Relaxed structures: Sc2CoAl3

One point defect at a time was put into Sc2CoAl3: Sc vacancy; Co-on-Sc antisite; Al-on-Co antisite. The perfect cell has 36 atoms. Its lattice was held, and the atoms relaxed.

A neutral Sc vacancy in Sc2CoAl3 (P63/mmc), 36-atom cell, relaxed in r2SCAN:
{"group": "R3", "cell": {"a": 9.114, "c": 24.701}, "sites": [["Al", "9b", 0.0013, 0.8307, 0.417], ["Al", "9b", 0.0029, 0.5057, 0.2501], ["Al", "9b", 0.1633, 0.8274, 0.9168], ["Al", "9b", 0.1633, 0.6669, 0.7483], ["Al", "9b", 0.1648, 0.6676, 0.4177], ["Al", "9b", 0.1664, 0.8329, 0.2497], ["Co", "9b", 0.0002, 0.668, 0.8338], ["Co", "9b", 0.0004, 0.652, 0.0001], ["Sc", "3a", 0, 0, 0.1838], ["Sc", "3a", 0, 0, 0.3144], ["Sc", "3a", 0, 0, 0.5178], ["Sc", "3a", 0, 0, 0.6481], ["Sc", "3a", 0, 0, 0.8574], ["Sc", "9b", 0.0026, 0.3338, 0.8146], ["Sc", "9b", 0.0098, 0.343, 0.6842]]}

A neutral Sc vacancy in Sc2CoAl3 (P63/mmc), 36-atom cell, relaxed in PBEsol:
{"group": "R3", "cell": {"a": 9.087, "c": 24.498}, "sites": [["Al", "9b", 0.0011, 0.8309, 0.4172], ["Al", "9b", 0.0027, 0.5054, 0.2501], ["Al", "9b", 0.1634, 0.8277, 0.9169], ["Al", "9b", 0.1634, 0.6669, 0.7477], ["Al", "9b", 0.1649, 0.6674, 0.4181], ["Al", "9b", 0.1665, 0.8331, 0.2495], ["Co", "9b", 0.0001, 0.6512, 0.0001], ["Co", "9b", 0.0002, 0.666, 0.5005], ["Sc", "3a", 0, 0, 0.1832], ["Sc", "3a", 0, 0, 0.3145], ["Sc", "3a", 0, 0, 0.5179], ["Sc", "3a", 0, 0, 0.6484], ["Sc", "3a", 0, 0, 0.8576], ["Sc", "9b", 0.0029, 0.3343, 0.8146], ["Sc", "9b", 0.0083, 0.3414, 0.6843]]}

A neutral Co-on-Sc antisite in Sc2CoAl3 (P63/mmc), 36-atom cell, spin-polarized, relaxed in r2SCAN:
{"group": "R3", "cell": {"a": 9.114, "c": 24.701}, "sites": [["Al", "9b", 0.0001, 0.8301, 0.4166], ["Al", "9b", 0.0003, 0.8311, 0.7505], ["Al", "9b", 0.0014, 0.5041, 0.584], ["Al", "9b", 0.1644, 0.8297, 0.5841], ["Al", "9b", 0.1649, 0.8315, 0.2507], ["Al", "9b", 0.1658, 0.667, 0.7474], ["Co", "3a", 0, 0, 0.9784], ["Co", "9b", 0.0005, 0.6636, 0.9999], ["Co", "9b", 0.0026, 0.6674, 0.5008], ["Sc", "3a", 0, 0, 0.184], ["Sc", "3a", 0, 0, 0.3143], ["Sc", "3a", 0, 0, 0.5184], ["Sc", "3a", 0, 0, 0.6483], ["Sc", "3a", 0, 0, 0.8573], ["Sc", "9b", 0.0001, 0.3202, 0.0179], ["Sc", "9b", 0.0014, 0.3335, 0.8146]]}

A neutral Co-on-Sc antisite in Sc2CoAl3 (P63/mmc), 36-atom cell, spin-polarized, relaxed in PBEsol:
{"group": "R3", "cell": {"a": 9.087, "c": 24.498}, "sites": [["Al", "9b", 0.0007, 0.8309, 0.7515], ["Al", "9b", 0.0036, 0.5055, 0.5846], ["Al", "9b", 0.1634, 0.6669, 0.0837], ["Al", "9b", 0.165, 0.8282, 0.5847], ["Al", "9b", 0.1651, 0.8318, 0.2507], ["Al", "9b", 0.1662, 0.6669, 0.7466], ["Co", "3a", 0, 0, 0.9685], ["Co", "9b", 0.0001, 0.6664, 0.1678], ["Co", "9b", 0.0006, 0.6613, 0.0002], ["Sc", "3a", 0, 0, 0.183], ["Sc", "3a", 0, 0, 0.315], ["Sc", "3a", 0, 0, 0.5183], ["Sc", "3a", 0, 0, 0.6493], ["Sc", "3a", 0, 0, 0.8587], ["Sc", "9b", 0.0027, 0.336, 0.8145], ["Sc", "9b", 0.0102, 0.3433, 0.6847]]}

A neutral Al-on-Co antisite in Sc2CoAl3 (P63/mmc), 36-atom cell, relaxed in r2SCAN:
{"group": "R-3", "cell": {"a": 9.114, "c": 24.701}, "sites": [["Al", "3a", 0, 0, 0], ["Al", "18f", 0.0008, 0.8368, 0.2498], ["Al", "18f", 0.0011, 0.8312, 0.9121], ["Al", "18f", 0.0016, 0.1647, 0.4166], ["Co", "3b", 0, 0, 0.5], ["Co", "6c", 0, 0, 0.167], ["Co", "6c", 0, 0, 0.3332], ["Sc", "18f", 0.0007, 0.6623, 0.8138], ["Sc", "18f", 0.0008, 0.6686, 0.3523]]}

A neutral Al-on-Co antisite in Sc2CoAl3 (P63/mmc), 36-atom cell, relaxed in PBEsol:
{"group": "R-3", "cell": {"a": 9.087, "c": 24.498}, "sites": [["Al", "3a", 0, 0, 0], ["Al", "18f", 0.0009, 0.8367, 0.2498], ["Al", "18f", 0.0011, 0.831, 0.9119], ["Al", "18f", 0.0016, 0.1649, 0.4166], ["Co", "3b", 0, 0, 0.5], ["Co", "6c", 0, 0, 0.1671], ["Co", "6c", 0, 0, 0.3332], ["Sc", "18f", 0.0006, 0.6685, 0.3522], ["Sc", "18f", 0.0009, 0.662, 0.8137]]}
